Relaxed structures: BiSbTe3

A second layer was laid on a sheet of BiSbTe3, in different stackings. The atoms and the in-plane lattice relaxed, and the threefold axis kept the layers from sliding.

A sheet of BiSbTe3, two layers, turned 180°, Te over Sb, relaxed in PBE+D3(BJ) (VASP):
10
Lattice="4.2967 0 0 -2.1484 3.7211 0 0 0 30.9795" pbc="T T F"
Te 0 0 6.605
Bi 0 2.481 8.377
Te 2.148 1.24 10.458
Sb 0 0 12.4
Te 0 2.481 14.104
Te 0 0 16.877
Bi 2.148 1.24 18.663
Te 0 2.481 20.736
Sb 0 0 22.69
Te 2.148 1.24 24.379
